Relaxed structures: Ca2GeSiN4

Superlattices of Ca2GeSiN4 and Mg2GeSiN4 were built with (110) interfaces. Each has n planes of Ca and then n of Mg, and n was varied. Each stands free: its atoms and lattice relaxed, so the two kinds of layer share one in-plane lattice. The two pure crystals are given unstrained, in the same structure.

Ca2GeSiN4 (I-4), relaxed in HSE06 (VASP):
{"group": "I-4", "cell": {"a": 5.314, "c": 7.113}, "sites": [["Ca", "2a", 0, 0, 0], ["Ca", "2d", 0, 0.5, 0.75], ["Ge", "2b", 0, 0, 0.5], ["N", "8g", 0.1577, 0.7405, 0.3705], ["Si", "2c", 0, 0.5, 0.25]]}

Ca2GeSiN4 (I-4), relaxed in PBEsol (VASP):
{"group": "I-4", "cell": {"a": 5.331, "c": 7.011}, "sites": [["Ca", "2a", 0, 0, 0], ["Ca", "2d", 0, 0.5, 0.75], ["Ge", "2b", 0, 0, 0.5], ["N", "8g", 0.162, 0.7405, 0.3702], ["Si", "2c", 0, 0.5, 0.25]]}

Ca2GeSiN4 (I-4), relaxed in optPBE-vdW (VASP):
{"group": "I-4", "cell": {"a": 5.372, "c": 7.138}, "sites": [["Ca", "2a", 0, 0, 0], ["Ca", "2d", 0, 0.5, 0.75], ["Ge", "2b", 0, 0, 0.5], ["N", "8g", 0.1611, 0.7393, 0.3701], ["Si", "2c", 0, 0.5, 0.25]]}

CaMgGeSiN4 (I-4), 1 + 1 superlattice, relaxed in PBEsol (VASP):
{"group": "I-4", "cell": {"a": 5.084, "c": 7.257}, "sites": [["Ca", "2d", 0, 0.5, 0.75], ["Ge", "2b", 0, 0, 0.5], ["Mg", "2a", 0, 0, 0], ["N", "8g", 0.1802, 0.7248, 0.3817], ["Si", "2c", 0, 0.5, 0.25]]}

CaMgGeSiN4 (I-4), 1 + 1 superlattice, relaxed in r2SCAN (VASP):
{"group": "I-4", "cell": {"a": 5.076, "c": 7.313}, "sites": [["Ca", "2d", 0, 0.5, 0.75], ["Ge", "2b", 0, 0, 0.5], ["Mg", "2a", 0, 0, 0], ["N", "8g", 0.1785, 0.2766, 0.3821], ["Si", "2c", 0, 0.5, 0.25]]}

CaMgGeSiN4 (I-4), 1 + 1 superlattice, relaxed in optPBE-vdW (VASP):
{"group": "I-4", "cell": {"a": 5.103, "c": 7.434}, "sites": [["Ca", "2d", 0, 0.5, 0.75], ["Ge", "2b", 0, 0, 0.5], ["Mg", "2a", 0, 0, 0], ["N", "8g", 0.1806, 0.7232, 0.3811], ["Si", "2c", 0, 0.5, 0.25]]}

CaMgGeSiN4 (P1), 2 + 2 superlattice, relaxed in PBEsol (VASP):
16
Lattice="5.1215 0.2819 0.0033 -0.1027 5.1446 0.0011 0.0047 0.0017 7.176" pbc="T T T"
Ge 2.506 2.646 0.017
Mg 0.047 0.126 0.092
N 1.847 4.336 0.409
N 1.916 1.687 1.464
Mg 0.044 2.734 1.687
Si 2.413 5.222 1.783
N 4.146 4.911 1.981
N 1.69 4.809 3.296
Ca 2.481 2.603 3.506
Ge 0.007 0.06 3.577
N 4.765 2.166 3.809
N 4.7 4.622 5.247
Si -0.007 2.629 5.394
Ca 2.39 5.152 5.467
N 1.675 2.231 5.618
N 4.338 2.353 6.918

CaMgGeSiN4 (P1), 2 + 2 superlattice, relaxed in r2SCAN (VASP):
16
Lattice="5.1279 0.2975 0.0035 -0.0882 5.1619 0.0001 0.005 0.0004 7.1699" pbc="T T T"
Ge 2.517 2.649 0.016
Mg 0.062 0.162 0.111
N 1.839 4.32 0.442
N 1.91 1.666 1.436
Mg 0.078 2.787 1.656
Si 2.425 5.234 1.782
N 4.157 4.953 1.976
N 1.702 4.832 3.288
Ca 2.487 2.597 3.49
Ge 0.006 0.068 3.575
N 4.787 2.193 3.81
N 4.734 4.656 5.247
Si 0.005 2.646 5.389
Ca 2.399 5.151 5.474
N 1.68 2.248 5.617
N 4.35 2.382 6.906

CaMgGeSiN4 (P1), 2 + 2 superlattice, relaxed in optPBE-vdW (VASP):
16
Lattice="5.1965 0.3638 0.004 -0.026 5.2196 0.0011 0.0057 0.0018 7.2111" pbc="T T T"
Ge 2.581 2.73 0.02
Mg 0.031 0.099 0.084
N 1.95 4.455 0.41
N 1.983 1.758 1.479
Mg 0.064 2.741 1.703
Si 2.526 5.345 1.788
N 4.278 5.046 1.979
N 1.795 4.912 3.302
Ca 2.553 2.682 3.528
Ge 0.01 0.057 3.591
N 4.862 2.275 3.834
N 4.835 4.757 5.28
Si 0.037 2.666 5.425
Ca 2.5 5.269 5.49
N 1.732 2.296 5.65
N 4.445 2.449 6.953

Mg2GeSiN4 (I-4), relaxed in optPBE-vdW (VASP):
{"group": "I-4", "cell": {"a": 4.669, "c": 8.392}, "sites": [["Ge", "2b", 0, 0, 0.5], ["Mg", "2a", 0, 0, 0], ["Mg", "2d", 0, 0.5, 0.75], ["N", "8g", 0.2016, 0.7385, 0.3695], ["Si", "2c", 0, 0.5, 0.25]]}
